Computed properties of SrHfH6 (R-3m)

The starting structure is that of LaH3 (Fm-3m), with La replaced by equal parts of Sr and Hf in one ordered arrangement.

The geometry is from PBE (our DFT code, 420 eV cutoff) under symmetry constraints. Values from the machine-learned potential PET-OMat-S follow a separate relaxation.

Computing times, on virtual CPUs of a shared Intel Xeon (Granite Rapids) server
Method | k-points | One run
PBE (our DFT code) | 13×13×13 | 32 s on 1 CPU
rSCAN (GPAW) | 13×13×13 | not given
PET-OMat-S | n/a | under 1 s on 1 CPU
One run is the wall time to compute the 8-atom cell from scratch, at fixed geometry with those k-points, plus any analysis of its bands, orbitals and charges, which differs between methods.

A machine-learned potential finds that this structure, once disturbed, distorts and gains at least 137 meV per atom. The density of states is a broadened average over interpolated bands, and can be 20% or more from the value at the Fermi level itself.

The crystal is trigonal, R-3m (No. 166, hexagonal axes), with a = 3.551 Å, c = 18.516 Å. Its sites are H 6c (0, 0, 0.2364), 6c (0, 0, 0.1309), 6c (0, 0, 0.3924); Sr 3a (0, 0, 0); Hf 3b (0, 0, 1/2).

Property | Method and value
Formation energy (eV/atom) | PBE gives −0.233, PET-OMat-S gives −0.254
Volume per atom (Å³) | PBE gives 8.42, PET-OMat-S gives 8.49
Density of states at E_F (states/eV per atom) | PBE gives 0.06

It has no band gap in PBE, and the states at the Fermi level are mainly Hf d and H s.

At 0 K, PET-OMat-S finds it unstable, with imaginary vibration at the zone centre (down to 545i cm⁻¹).